Computed properties of ScRu4Sn6 (I-42m)

The starting structure is a calculated one from the Alexandria database (agm002184794).

r2SCAN: meta-GGA DFT (our DFT code), gave the structure
HSE06: hybrid DFT (our DFT code), at the r2SCAN geometry
PBEsol: plane-wave DFT (our DFT code), relaxed for itself
PET-OMAD-S: machine-learned potential, relaxed for itself

Computing times, on virtual CPUs of a shared AMD EPYC server
Method | k-points | One run
r2SCAN (our DFT code) | 7×7×7 | 2.4 min on 1 CPU
r2SCAN (VASP) | 7×7×7 | not given
PBEsol (our DFT code) | 7×7×7 | 1.7 min on 1 CPU
r2SCAN (our DFT code, second run) | 7×7×7 | 3 min on 2 CPUs
HSE06 (our DFT code) | 7×7×7 | 73 s on 16 CPUs
PET-OMAD-S | n/a | under 1 s on 1 CPU
One run is the wall time to compute the 11-atom cell from scratch, at fixed geometry with those k-points, plus any analysis of its bands, orbitals and charges, which differs between methods.

HSE06 tends to make a metal's bands too wide and its moments too large, so a GGA is often nearer to measurement. The density of states is a broadened average over interpolated bands, and can be 20% or more from the value at the Fermi level itself.

Tetragonal, I-42m (No. 121), with a = 6.817 Å, c = 9.795 Å
Sc 2a (0, 0, 0)
Ru 8i (0.323, 0.323, 0.075)
Sn 4c (0, 1/2, 0), 8i (0.170, 0.170, 0.290)

Property | r2SCAN | HSE06 | PBEsol | PET-OMAD-S
Formation energy (eV/atom) | −0.258 | n/a | −0.274 | −0.281
Volume per atom (Å³) | 20.69 | n/a | 20.37 | 20.32
Bulk modulus (GPa) | n/a | n/a | 135 | 132
Density of states within 0.4 eV of E_F (states/eV per atom) | 0.57 | 0.48 | 0.60 | n/a
Shear modulus (GPa) | n/a | n/a | 57 | 61
Debye temperature from elasticity (K) | n/a | n/a | 313 | 324
Highest phonon at Γ (cm⁻¹) | n/a | n/a | 280 | 284

It has no band gap in r2SCAN. It has none in HSE06 either.

At 0 K, PBEsol finds no imaginary vibration at the zone centre.